Zr5AlPb2 (I4/mcm)

The starting structure is a calculated one from the Materials Cloud three-dimensional crystals database, as copied in the data set Massive Atomic Diversity.

Method
The geometry is from r2SCAN (our DFT code, 500 eV cutoff) under symmetry constraints. Single-point runs followed with the hybrid HSE06 (our DFT code). Values from PBEsol (our DFT code) and the machine-learned potential MACE-MPA-0 follow a separate relaxation.

Computing times, on virtual CPUs of a shared AMD EPYC server
Method | k-points | One run
r2SCAN (our DFT code) | 6×6×6 | 2.1 min on 4 CPUs
r2SCAN (VASP) | 6×6×6 | not given
PBEsol (our DFT code) | 6×6×6 | 90 s on 1 CPU
r2SCAN+rVV10 (our DFT code) | 6×6×6 | 64 s on 2 CPUs
HSE06 (our DFT code) | 6×6×6 | 3.7 min on 16 CPUs
HSEsol (our DFT code) | 6×6×6 | 3.8 min on 16 CPUs
MACE-MPA-0 | n/a | under 1 s on 1 CPU
One run is the wall time to compute the 16-atom cell from scratch, at fixed geometry with those k-points, plus any analysis of its bands, orbitals and charges, which differs between methods.

HSE06 tends to make a metal's bands too wide and its moments too large, so a GGA is often nearer to measurement. The density of states is a broadened average over interpolated bands, and can be 20% or more from the value at the Fermi level itself.

Structure
data_Zr5AlPb2
_symmetry_space_group_name_H-M 'I4/mcm'
_symmetry_Int_Tables_number 140
_cell_length_a 11.32
_cell_length_b 11.32
_cell_length_c 5.58
_cell_angle_alpha 90
_cell_angle_beta 90
_cell_angle_gamma 90
loop_
_atom_site_label
_atom_site_fract_x
_atom_site_fract_y
_atom_site_fract_z
Al1 0 0 0.25
Zr1 0 0.5 0.25
Zr2 0.0757 0.2126 0
Pb1 0.3354 0.1646 0

Stability
At 0 K, PBEsol finds no imaginary vibration at the zone centre.

Properties
Formation energy (eV/atom): r2SCAN gives −0.454, PBEsol gives −0.402, MACE-MPA-0 gives −0.362
Volume per atom (Å³): r2SCAN gives 22.34, PBEsol gives 21.67, MACE-MPA-0 gives 22.62
Bulk modulus (GPa): PBEsol gives 110, MACE-MPA-0 gives 98
Density of states within 0.4 eV of E_F (states/eV per atom): r2SCAN gives 0.88, HSE06 gives 0.71, PBEsol gives 0.96
Shear modulus (GPa): PBEsol gives 56, MACE-MPA-0 gives 47
Debye temperature from elasticity (K): PBEsol gives 304, MACE-MPA-0 gives 280
Highest phonon at Γ (cm⁻¹): PBEsol gives 351, MACE-MPA-0 gives 294

It has no band gap in r2SCAN, and the states at the Fermi level are mainly Zr d. It has none in HSE06 or HSEsol either. The force field EAM disagrees on the volume per atom, giving 26.42 Å³.